Relaxed structures: Li2CuVS4

In Li2CuVS4, one V atom in 4 was replaced by Ti or Mo. All runs used one cell of 32 atoms, in which the atoms and the lattice relaxed.

Li2CuVS4 (P-42m), relaxed in PBEsol (VASP):
{"group": "P-42m", "cell": {"a": 5.896, "c": 5.288}, "sites": [["Cu", "1c", 0, 0, 0.5], ["Li", "2e", 0, 0.5, 0], ["S", "4n", 0.2131, 0.2131, 0.2336], ["V", "1a", 0, 0, 0]]}

Ti substituting for V in Li2CuVS4 (P-42m), 1 in 4, spin-polarized, relaxed in PBEsol (VASP):
{"group": "I-42m", "cell": {"a": 11.794, "c": 10.674}, "sites": [["Cu", "4d", 0, 0.5, 0.25], ["Cu", "4e", 0, 0, 0.2526], ["Li", "8f", 0, 0.2484, 0], ["Li", "8g", 0, 0.2504, 0.5], ["S", "8i", 0.106, 0.106, 0.6162], ["S", "8i", 0.1095, 0.1095, 0.1229], ["S", "16j", 0.1059, 0.3939, 0.3835], ["Ti", "2a", 0, 0, 0], ["V", "2b", 0, 0, 0.5], ["V", "4c", 0, 0.5, 0]]}

Mo substituting for V in Li2CuVS4 (P-42m), 1 in 4, spin-polarized, relaxed in PBEsol (VASP):
{"group": "I-42m", "cell": {"a": 11.806, "c": 10.607}, "sites": [["Cu", "4d", 0, 0.5, 0.25], ["Cu", "4e", 0, 0, 0.2517], ["Li", "8f", 0, 0.2524, 0], ["Li", "8g", 0, 0.2505, 0.5], ["Mo", "2a", 0, 0, 0], ["S", "8i", 0.1067, 0.1067, 0.6164], ["S", "8i", 0.1094, 0.1094, 0.1226], ["S", "16j", 0.1064, 0.3935, 0.8831], ["V", "2b", 0, 0, 0.5], ["V", "4c", 0, 0.5, 0]]}
